Relaxed structures: Re2N

Films of Re2N with (10-10) faces were cut to different thicknesses. Each has the bulk's composition, and bare surfaces. The in-plane lattice was held at the bulk's, and all atoms relaxed.

The (10-10) surface of Re2N (P63/mmc), 4.9 Å film, relaxed in PBEsol (VASP):
12
Lattice="2.8305 0 0 0 9.8017 0 0 0 16.2686" pbc="T T F"
N 0 7.351 5.96
N 1.415 2.45 6.653
Re 1.415 6.037 6.728
Re 1.415 8.665 6.728
Re 0 1.088 7.352
Re 0 3.813 7.352
Re 0 5.989 8.916
Re 0 8.714 8.916
Re 1.415 1.136 9.54
Re 1.415 3.765 9.54
N 1.415 7.351 9.616
N 0 2.45 10.308

The (10-10) surface of Re2N (P63/mmc), 7.4 Å film, relaxed in PBEsol (VASP):
18
Lattice="2.8305 0 0 0 9.8017 0 0 0 18.72" pbc="T T F"
N 1.415 2.45 6.605
Re 1.415 5.891 6.622
Re 1.415 8.812 6.622
N 0 7.351 7.131
Re 0 1.069 7.307
Re 0 3.832 7.307
Re 0 5.931 8.935
Re 0 8.772 8.935
N 0 2.45 9.037
N 1.415 7.351 9.683
Re 1.415 1.03 9.785
Re 1.415 3.871 9.785
Re 1.415 5.97 11.413
Re 1.415 8.732 11.413
N 1.415 2.45 11.589
Re 0 0.99 12.098
Re 0 3.911 12.098
N 0 7.351 12.115

The (10-10) surface of Re2N (P63/mmc), 9.8 Å film, relaxed in PBEsol (VASP):
24
Lattice="2.8305 0 0 0 9.8017 0 0 0 21.1714" pbc="T T F"
N 1.415 2.45 6.588
Re 1.415 5.898 6.626
Re 1.415 8.805 6.626
N 0 7.351 7.159
Re 0 1.072 7.311
Re 0 3.828 7.311
Re 0 5.935 8.921
Re 0 8.767 8.921
N 0 2.45 9.013
N 1.415 7.351 9.745
Re 1.415 1.031 9.753
Re 1.415 3.87 9.753
N 1.415 2.45 11.426
Re 1.415 5.932 11.418
Re 1.415 8.771 11.418
Re 0 1.034 12.25
Re 0 3.867 12.25
N 0 7.351 12.158
Re 0 5.973 13.86
Re 0 8.729 13.86
N 0 2.45 14.013
Re 1.415 0.997 14.545
Re 1.415 3.904 14.545
N 1.415 7.351 14.584
